Tetragonal CdHg2ZnTe4 from first principles

The starting structure is that of CdHg3Te4 (P-43m), with 1/3 of the Hg replaced by Zn in one ordered arrangement.

The geometry is from PBEsol (VASP, 450 eV cutoff) under symmetry constraints. Single-point runs followed with the hybrid PBE0 (PySCF) and rSCAN (VASP). Values from the machine-learned potential SevenNet-l3i5+D3(BJ) follow a separate relaxation.

Computing times, on virtual CPUs of a shared server
Method | k-points | One run
PBEsol (VASP) | 4×4×4 | not given
rSCAN (VASP) | 4×4×4 | not given
PBE0 (PySCF) | 2×2×2 | 95 min on 1 CPU
SevenNet-l3i5+D3(BJ) | n/a | under 1 s on 1 CPU
One run is the wall time to compute the 8-atom cell from scratch, at fixed geometry with those k-points, plus any analysis of its bands, orbitals and charges, which differs between methods.

Spin-orbit coupling is left out of the properties listed below, though the crystal holds Hg and Te.

Property | Method and value
Band gap (eV) | PBEsol gives 0.00, PBE0 gives 1.28, rSCAN gives 0.43
Formation energy (eV/atom) | PBEsol gives −0.257, SevenNet-l3i5+D3(BJ) gives −0.238
Volume per atom (Å³) | PBEsol gives 32.74, SevenNet-l3i5+D3(BJ) gives 33.17
Highest TO phonon at Γ (cm⁻¹) | PBEsol gives 166, SevenNet-l3i5+D3(BJ) gives 174

It has no band gap in PBEsol.

At 0 K, PBEsol finds no imaginary vibration at the zone centre, though SevenNet-l3i5+D3(BJ) finds a vibration that is very soft or unstable.

{"space_group": "P-42m (No. 111)", "abc_angstrom": [6.402, 6.402, 6.392], "angles": [90, 90, 90], "sites": [["Zn", "1d", 0.5, 0.5, 0], ["Cd", "1a", 0, 0, 0], ["Te", "4n", 0.2604, 0.2604, 0.2383], ["Hg", "2f", 0, 0.5, 0.5]]}

Zn has 4 Te at 2.65 Å; Cd has 4 Te at 2.81 Å; Hg has 4 Te at 2.82 Å.